Relaxed structures: Pd5AuIn2

One point defect at a time was put into Pd5AuIn2: Pd vacancy (next to 4 In and 8 Pd); Au vacancy. The perfect cell has 32 atoms. Its lattice was held, and the atoms relaxed.

A neutral Pd vacancy (next to 4 In and 8 Pd) in Pd5AuIn2 (I4/mmm), 32-atom cell, relaxed in r2SCAN (VASP):
{"group": "I4/mmm", "cell": {"a": 8.203, "c": 15.594}, "sites": [["Au", "4c", 0, 0.5, 0], ["Au", "4e", 0, 0, 0.2479], ["In", "8f", 0.25, 0.25, 0.25], ["In", "8h", 0.2498, 0.2498, 0], ["Pd", "2b", 0, 0, 0.5], ["Pd", "4d", 0, 0.5, 0.25], ["Pd", "16n", 0, 0.2481, 0.1222], ["Pd", "16n", 0, 0.2496, 0.3744]]}

A neutral Pd vacancy (next to 4 In and 8 Pd) in Pd5AuIn2 (I4/mmm), 32-atom cell, relaxed in PBEsol (Quantum ESPRESSO):
{"group": "I4/mmm", "cell": {"a": 8.12, "c": 15.474}, "sites": [["Au", "4c", 0, 0.5, 0], ["Au", "4e", 0, 0, 0.2484], ["In", "8f", 0.25, 0.25, 0.25], ["In", "8h", 0.2492, 0.2492, 0], ["Pd", "2b", 0, 0, 0.5], ["Pd", "4d", 0, 0.5, 0.25], ["Pd", "16n", 0, 0.2481, 0.1225], ["Pd", "16n", 0, 0.2497, 0.3747]]}

A neutral Au vacancy in Pd5AuIn2 (I4/mmm), 32-atom cell, relaxed in r2SCAN (VASP):
{"group": "I4/mmm", "cell": {"a": 8.203, "c": 15.594}, "sites": [["Au", "2b", 0, 0, 0.5], ["Au", "4d", 0, 0.5, 0.25], ["In", "8f", 0.25, 0.25, 0.25], ["In", "8h", 0.2419, 0.2419, 0], ["Pd", "4c", 0, 0.5, 0], ["Pd", "4e", 0, 0, 0.2503], ["Pd", "16n", 0, 0.2471, 0.124], ["Pd", "16n", 0, 0.2502, 0.376]]}

A neutral Au vacancy in Pd5AuIn2 (I4/mmm), 32-atom cell, relaxed in PBEsol (Quantum ESPRESSO):
{"group": "I4/mmm", "cell": {"a": 8.12, "c": 15.474}, "sites": [["Au", "2b", 0, 0, 0.5], ["Au", "4d", 0, 0.5, 0.25], ["In", "8f", 0.25, 0.25, 0.25], ["In", "8h", 0.2419, 0.2419, 0], ["Pd", "4c", 0, 0.5, 0], ["Pd", "4e", 0, 0, 0.2506], ["Pd", "16n", 0, 0.247, 0.1241], ["Pd", "16n", 0, 0.2503, 0.3761]]}
